Relaxed structures: TlPdF3

One point defect at a time was put into TlPdF3: F vacancy; Tl-on-Pd antisite; Tl vacancy. The perfect cell has 40 atoms. Its lattice was held, and the atoms relaxed.

TlPdF3 (Pm-3m), relaxed in r2SCAN+SOC:
{"group": "Pm-3m", "cell": {"a": 4.274}, "sites": [["F", "3c", 0, 0.5, 0.5], ["Pd", "1b", 0.5, 0.5, 0.5], ["Tl", "1a", 0, 0, 0]]}

A neutral F vacancy in TlPdF3 (Pm-3m), 40-atom cell, relaxed in r2SCAN:
{"group": "P4/mmm", "cell": {"a": 8.546, "c": 8.546}, "sites": [["F", "1b", 0, 0, 0.5], ["F", "1c", 0.5, 0.5, 0], ["F", "1d", 0.5, 0.5, 0.5], ["F", "2e", 0, 0.5, 0.5], ["F", "2f", 0, 0.5, 0], ["F", "8s", 0, 0.2403, 0.2324], ["F", "8t", 0.2495, 0.5, 0.2501], ["Pd", "2g", 0, 0, 0.2193], ["Pd", "2h", 0.5, 0.5, 0.2527], ["Pd", "4i", 0, 0.5, 0.2483], ["Tl", "4j", 0.2542, 0.2542, 0], ["Tl", "4k", 0.2364, 0.2364, 0.5]]}

A neutral F vacancy in TlPdF3 (Pm-3m), 40-atom cell, relaxed in PBEsol:
{"group": "P4/mmm", "cell": {"a": 8.506, "c": 8.506}, "sites": [["F", "1b", 0, 0, 0.5], ["F", "1c", 0.5, 0.5, 0], ["F", "1d", 0.5, 0.5, 0.5], ["F", "2e", 0, 0.5, 0.5], ["F", "2f", 0, 0.5, 0], ["F", "8s", 0, 0.2434, 0.2356], ["F", "8t", 0.2511, 0.5, 0.2496], ["Pd", "2g", 0, 0, 0.2216], ["Pd", "2h", 0.5, 0.5, 0.2519], ["Pd", "4i", 0, 0.5, 0.2483], ["Tl", "4j", 0.2521, 0.2521, 0], ["Tl", "4k", 0.2377, 0.2377, 0.5]]}

A neutral F vacancy in TlPdF3 (Pm-3m), 40-atom cell, relaxed in r2SCAN+SOC:
{"group": "P4/mmm", "cell": {"a": 8.548, "c": 8.548}, "sites": [["F", "1b", 0, 0, 0.5], ["F", "1c", 0.5, 0.5, 0], ["F", "1d", 0.5, 0.5, 0.5], ["F", "2e", 0, 0.5, 0.5], ["F", "2f", 0, 0.5, 0], ["F", "8s", 0, 0.2404, 0.233], ["F", "8t", 0.2486, 0.5, 0.25], ["Pd", "2g", 0, 0, 0.2198], ["Pd", "2h", 0.5, 0.5, 0.2527], ["Pd", "4i", 0, 0.5, 0.2485], ["Tl", "4j", 0.2541, 0.2541, 0], ["Tl", "4k", 0.2364, 0.2364, 0.5]]}

A neutral Tl-on-Pd antisite in TlPdF3 (Pm-3m), 40-atom cell, relaxed in r2SCAN:
40
Lattice="8.5465 0 0 0 8.5465 0 0 0 8.5465" pbc="T T T"
F 6.428 2.157 0.066
F 2.253 4.503 1.665
F 4.474 1.78 2.11
Tl 2.131 2.139 2.143
Pd 6.404 2.139 2.143
F 0.071 6.295 2.134
Pd 2.131 6.413 2.143
Pd 6.404 6.413 2.143
F 6.571 8.423 2.13
F 8.334 2.499 2.176
F 6.237 4.402 2.156
F 4.191 6.531 2.152
F 2.009 8.322 2.621
F 6.38 2.122 4.22
Tl 4.333 4.335 4.315
Tl 8.458 4.361 4.334
F 6.393 6.455 4.304
Tl 4.324 8.492 4.327
F 2.145 6.08 4.419
Tl 8.441 8.541 4.371
F 2.103 2.637 4.507
F 2.134 8.396 6.082
F 0.065 2.123 6.435
Pd 2.131 2.139 6.416
Pd 6.404 2.139 6.416
F 4.197 2.155 6.397
F 6.403 4.186 6.382
Pd 2.131 6.413 6.416
F 4.359 6.351 6.408
Pd 6.404 6.413 6.416
F 8.449 6.474 6.424
F 6.405 0.093 6.45
F 2.128 4.429 6.75
F 2.159 1.642 8.325
F 2.116 6.745 8.413
Tl 4.367 4.284 8.46
Tl 8.484 4.334 8.505
F 6.416 6.37 8.527
Tl 4.35 8.465 8.498
Tl 8.475 8.49 8.517

A neutral Tl-on-Pd antisite in TlPdF3 (Pm-3m), 40-atom cell, relaxed in PBEsol:
40
Lattice="8.5064 0 0 0 8.5064 0 0 0 8.5064" pbc="T T T"
F 6.392 6.343 0.003
F 2.379 4.455 1.792
Tl 2.121 2.129 2.133
Pd 6.374 2.129 2.133
F 8.306 2.519 2.11
F 6.152 4.308 2.149
F 8.479 6.199 2.122
Pd 2.121 6.383 2.133
Pd 6.374 6.383 2.133
F 4.269 6.566 2.144
F 6.596 8.457 2.117
F 4.442 1.74 2.155
F 1.863 8.31 2.473
F 6.388 2.115 4.274
Tl 4.301 4.315 4.302
Tl 8.419 4.338 4.319
F 2.137 6.158 4.298
F 6.356 6.422 4.263
Tl 4.288 8.436 4.321
Tl 8.394 8.486 4.365
F 2.07 2.538 4.456
F 2.127 8.454 6.146
F 4.26 2.146 6.348
F 6.357 0.014 6.416
Pd 2.121 2.129 6.386
Pd 6.374 2.129 6.386
F 8.488 2.112 6.423
F 6.391 4.245 6.355
F 4.258 6.338 6.379
Pd 2.121 6.383 6.386
Pd 6.374 6.383 6.386
F 8.49 6.427 6.393
F 2.114 4.311 6.626
F 2.172 1.72 8.315
Tl 4.354 4.28 8.406
F 6.36 2.144 8.497
Tl 8.46 4.329 8.451
F 2.105 6.607 8.473
Tl 4.329 8.427 8.453
Tl 8.447 8.451 8.469

A neutral Tl-on-Pd antisite in TlPdF3 (Pm-3m), 40-atom cell, relaxed in r2SCAN+SOC:
40
Lattice="8.5475 0 0 0 8.5475 0 0 0 8.5475" pbc="T T T"
F 6.42 2.158 0.056
F 2.249 4.507 1.641
F 4.474 1.773 2.12
Tl 2.131 2.14 2.143
Pd 6.405 2.14 2.143
F 0.072 6.295 2.135
Pd 2.131 6.413 2.143
Pd 6.405 6.413 2.143
F 6.576 8.429 2.129
F 8.335 2.507 2.166
F 6.234 4.397 2.157
F 4.19 6.532 2.151
F 2.014 8.32 2.645
F 6.389 2.122 4.23
Tl 4.334 4.335 4.316
Tl 8.458 4.361 4.331
F 6.393 6.455 4.303
Tl 4.326 8.492 4.328
F 2.147 6.064 4.424
Tl 8.443 8.543 4.373
F 2.098 2.65 4.509
F 2.136 8.398 6.068
F 0.064 2.121 6.44
Pd 2.131 2.14 6.417
Pd 6.405 2.14 6.417
F 4.199 2.159 6.394
F 6.404 4.194 6.379
F 4.357 6.346 6.41
Pd 2.131 6.413 6.417
Pd 6.405 6.413 6.417
F 8.453 6.481 6.424
F 6.406 0.085 6.454
F 2.126 4.429 6.765
F 2.164 1.629 8.325
F 2.115 6.763 8.41
Tl 4.367 4.284 8.461
Tl 8.483 4.334 8.505
F 6.417 6.372 8.53
Tl 4.351 8.466 8.503
Tl 8.476 8.492 8.517

A neutral Tl vacancy in TlPdF3 (Pm-3m), 40-atom cell, relaxed in r2SCAN:
{"group": "Pm-3m", "cell": {"a": 8.546}, "sites": [["F", "12i", 0, 0.255, 0.255], ["F", "12j", 0.2499, 0.2499, 0.5], ["Pd", "8g", 0.2487, 0.2487, 0.2487], ["Tl", "1b", 0.5, 0.5, 0.5], ["Tl", "3c", 0, 0.5, 0.5], ["Tl", "3d", 0, 0, 0.5]]}

A neutral Tl vacancy in TlPdF3 (Pm-3m), 40-atom cell, relaxed in PBEsol:
{"group": "Pm-3m", "cell": {"a": 8.506}, "sites": [["F", "12i", 0, 0.2557, 0.2557], ["F", "12j", 0.2502, 0.2502, 0.5], ["Pd", "8g", 0.2488, 0.2488, 0.2488], ["Tl", "1b", 0.5, 0.5, 0.5], ["Tl", "3c", 0, 0.5, 0.5], ["Tl", "3d", 0, 0, 0.5]]}

A neutral Tl vacancy in TlPdF3 (Pm-3m), 40-atom cell, relaxed in r2SCAN+SOC:
{"group": "Pm-3m", "cell": {"a": 8.548}, "sites": [["F", "12i", 0, 0.2551, 0.2551], ["F", "12j", 0.2499, 0.2499, 0.5], ["Pd", "8g", 0.2487, 0.2487, 0.2487], ["Tl", "1b", 0.5, 0.5, 0.5], ["Tl", "3c", 0, 0.5, 0.5], ["Tl", "3d", 0, 0, 0.5]]}
